Relaxed structures: Ca2TiSiO6

In Ca2TiSiO6, every Ca atom was replaced by Cd or Ba. Each began in the structure of Ca2TiSiO6, and the atoms and the lattice relaxed within its symmetry.

Ca2TiSiO6 (Fm-3m), unstable to distortion according to a learned potential, relaxed in PW91 (VASP):
{"group": "Fm-3m", "cell": {"a": 7.478}, "sites": [["Ca", "8c", 0.25, 0.25, 0.25], ["O", "24e", 0, 0, 0.2396], ["Si", "4a", 0, 0, 0], ["Ti", "4b", 0, 0, 0.5]]}

Cd2TiSiO6 (Fm-3m), unstable to distortion according to a learned potential, relaxed in PW91 (VASP):
{"group": "Fm-3m", "cell": {"a": 7.483}, "sites": [["Cd", "8c", 0.25, 0.25, 0.25], ["O", "24e", 0, 0, 0.239], ["Si", "4a", 0, 0, 0], ["Ti", "4b", 0, 0, 0.5]]}

Cd2TiSiO6 (Fm-3m), unstable to distortion according to a learned potential, relaxed in r2SCAN+D3(BJ) (our DFT code):
{"group": "Fm-3m", "cell": {"a": 7.381}, "sites": [["Cd", "8c", 0.25, 0.25, 0.25], ["O", "24e", 0, 0, 0.239], ["Si", "4a", 0, 0, 0], ["Ti", "4b", 0, 0, 0.5]]}

Ba2TiSiO6 (Fm-3m), unstable to distortion according to a learned potential, relaxed in PBEsol (ABINIT):
{"group": "Fm-3m", "cell": {"a": 7.738}, "sites": [["Ba", "8c", 0.25, 0.25, 0.25], ["O", "24e", 0, 0, 0.24], ["Si", "4a", 0, 0, 0], ["Ti", "4b", 0, 0, 0.5]]}

Ba2TiSiO6 (Fm-3m), unstable to distortion according to a learned potential, relaxed in PW91 (VASP):
{"group": "Fm-3m", "cell": {"a": 7.822}, "sites": [["Ba", "8c", 0.25, 0.25, 0.25], ["O", "24e", 0, 0, 0.2397], ["Si", "4a", 0, 0, 0], ["Ti", "4b", 0, 0, 0.5]]}

Ba2TiSiO6 (Fm-3m), unstable to distortion according to a learned potential, relaxed in r2SCAN+D3(BJ) (our DFT code):
{"group": "Fm-3m", "cell": {"a": 7.746}, "sites": [["Ba", "8c", 0.25, 0.25, 0.25], ["O", "24e", 0, 0, 0.2394], ["Si", "4a", 0, 0, 0], ["Ti", "4b", 0, 0, 0.5]]}

Cd2TiSiO6 (Fm-3m), held on the lattice of Ca2TiSiO6, relaxed in r2SCAN (our DFT code):
{"group": "Fm-3m", "cell": {"a": 7.413}, "sites": [["Cd", "8c", 0.25, 0.25, 0.25], ["O", "24e", 0, 0, 0.239], ["Si", "4a", 0, 0, 0], ["Ti", "4b", 0, 0, 0.5]]}

Cd2TiSiO6 (Fm-3m), held on the lattice of Ca2TiSiO6, relaxed in PBEsol (ABINIT):
{"group": "Fm-3m", "cell": {"a": 7.394}, "sites": [["Cd", "8c", 0.25, 0.25, 0.25], ["O", "24e", 0, 0, 0.2393], ["Si", "4a", 0, 0, 0], ["Ti", "4b", 0, 0, 0.5]]}

Cd2TiSiO6 (Fm-3m), held on the lattice of Ca2TiSiO6, relaxed in PW91 (VASP):
{"group": "Fm-3m", "cell": {"a": 7.477}, "sites": [["Cd", "8c", 0.25, 0.25, 0.25], ["O", "24e", 0, 0, 0.239], ["Si", "4a", 0, 0, 0], ["Ti", "4b", 0, 0, 0.5]]}

Cd2TiSiO6 (Fm-3m), held on the lattice of Ca2TiSiO6, relaxed in r2SCAN+D3(BJ) (our DFT code):
{"group": "Fm-3m", "cell": {"a": 7.389}, "sites": [["Cd", "8c", 0.25, 0.25, 0.25], ["O", "24e", 0, 0, 0.239], ["Si", "4a", 0, 0, 0], ["Ti", "4b", 0, 0, 0.5]]}
